Crystal record: Gd4PtZn (F-43m)

The starting structure is that of MgNd4Pt (F-43m), with Nd replaced by Gd, and Mg replaced by Zn.

Method
VASP relaxed the atoms and the lattice in PBE+U, with PBE PAW potentials (Zn, Gd, Pt), a 520 eV cutoff, Gaussian smearing of 0.1 eV, U = 6 eV on Gd f and 4×4×4 k-points along the computed cell's own vectors. The spins are collinear and spin–orbit coupling is left out, so no moment has an orbital part. An atom's moment is the part within a sphere round it, so the atoms' moments needn't add up to the cell's.

Computing times, on virtual CPUs of a shared server
Method | k-points | Work | Runs | Total CPU time
PBE+U (VASP) | 4×4×4 | 1 cell of 24 atoms, relaxed | 4 | 17 h
A total includes any relaxation, mostly from another method's geometry, and further runs for band edges, spin states, other properties or references, whose cells and meshes can differ.

The PBE+U formation energy is against the pure elements, each relaxed by the same method, and has no fitted corrections. In a test on known compounds, such values lay typically 0.05 eV per atom from measured enthalpies, and over 0.18 in one case of ten. It doesn't show whether the crystal is stable against other compounds.

Results
Net spin moment of the 24-atom cell: PBE+U gives 119.29 μB
Formation energy: PBE+U gives −0.500 eV/atom
Volume: PBE+U gives 26.97 Å³ per atom

In PBE+U the state given has parallel spins, and no gap or one of under 0.1 eV. Its spins started with sizes of 7 μB on Gd. The crystal was relaxed from a start with parallel spins. No other order was tried, so the true one is left open. The relaxation kept the symmetry of the atoms and their starting spins. Any distortions of under 0.02 Å were then averaged out.

Structure
The crystal is cubic, F-43m (No. 216), with a = 13.731 Å. These and the sites are of the conventional cell, and the computed one has 24 atoms.

Element | Site | Position | Spin moment in PBE+U (μB)
Zn | 16e | 0.1724, 0.1724, 0.8276 | −0.01
Gd | 16e | 0.1056, 0.1056, 0.6056 | 6.99
Gd | 24g | 0.0567, 1/4, 1/4 | 6.97
Gd | 24f | 0, 0, 0.1844 | 7.05
Pt | 16e | 0.1063, 0.1063, 0.3937 | −0.03